Crystal record: MnCo2Mg3 (P4/mmm)

This crystal was built from MnCo2Al3 (P4/mmm) by replacing Al by Tl, then replacing Tl by Mg.

How was it computed?
Structure relaxed by r2SCAN in our DFT code. Relaxed separately: the hybrid HSE06 (our DFT code).

Computing times, on virtual CPUs of a shared AMD EPYC server
Method | k-points | One run
r2SCAN (our DFT code) | 11×11×4 | 79 s on 1 CPU
r2SCAN (VASP) | 11×11×4 | not given
r2SCAN (our DFT code, second run) | 11×11×4 | 47 s on 1 CPU
HSE06 (our DFT code) | 9×9×3 | 43 s on 6 CPUs
HISS (our DFT code) | 9×9×3 | 49 s on 6 CPUs
PBEsol+DMFT (w2dynamics) | 12×12×4 | not given
One run is the wall time to compute the 6-atom cell from scratch, at fixed geometry with those k-points, plus any analysis of its bands, orbitals and charges, which differs between methods. DMFT's k-points and times are for primitive cells, which can have fewer atoms, and one run covers its bands and all the iterations of its loop.

A machine-learned potential finds that this structure, once disturbed, distorts and gains at least 41 meV per atom. r2SCAN tends to overstate a metal's moments. The formation energy's elemental references include antiferromagnetic fcc Mn. HSE06 tends to make a metal's bands too wide and its moments too large, so a GGA is often nearer to measurement. Bulk MnCo2Mg3 was computed with parallel spins. At its relaxed geometry under PBEsol, the lower of two antiparallel starts ends within 15 meV per magnetic atom, so the true order is left open. That test may not hold for r2SCAN, which finds much larger moments.

Where are the atoms?
The crystal is tetragonal (P4/mmm). Its primitive cell in JSON:
{"lattice_angstrom": [[3.2724, 0.0, 0.0], [0.0, 3.2724, 0.0], [0.0, 0.0, 8.9688]], "species": ["Mg", "Mg", "Mg", "Mn", "Co", "Co"], "fractional": [[0.5, 0.5, 0.5], [0.5, 0.5, 0.1893], [0.5, 0.5, 0.8107], [0.0, 0.0, 0.0], [0.0, 0.0, 0.3641], [0.0, 0.0, 0.6359]]}

What does the calculation predict?
Property | r2SCAN | HSE06
Formation energy (eV/atom) | 0.220 | 0.127
Spin moment per atom (μB) | 1.22 | 1.34
Volume per atom (Å³) | 16.01 | 16.91
Bulk modulus (GPa) | 66 | n/a

It has no band gap in r2SCAN. It has none in HSE06 or HISS either. PBEsol in our DFT code disagrees on the spin moment per atom, giving 0.69 μB. Local-orbital LDA in the program CP2K has no result, as it didn't converge within the allowed steps. r2SCAN-L in the program VASP has no result, as it failed a test of convergence. Dynamical mean-field theory (PBEsol+DMFT in w2dynamics; U = 7.3 eV and J = 0.88 eV on Co d; U = 6 eV and J = 0.76 eV on Mn d) describes the paramagnet at 600 K. Such results depend on U and J. The paramagnet is a metal whose carriers scatter strongly off the large moments of Mn, so no mass enhancement is given. It has unscreened d moments of up to 3.6 μB.

What is known of its stability?
At 0 K, PBEsol in our DFT code finds no imaginary vibration at the zone centre, though HSE06 finds it unstable against strain. In r2SCAN it is unstable against its elements.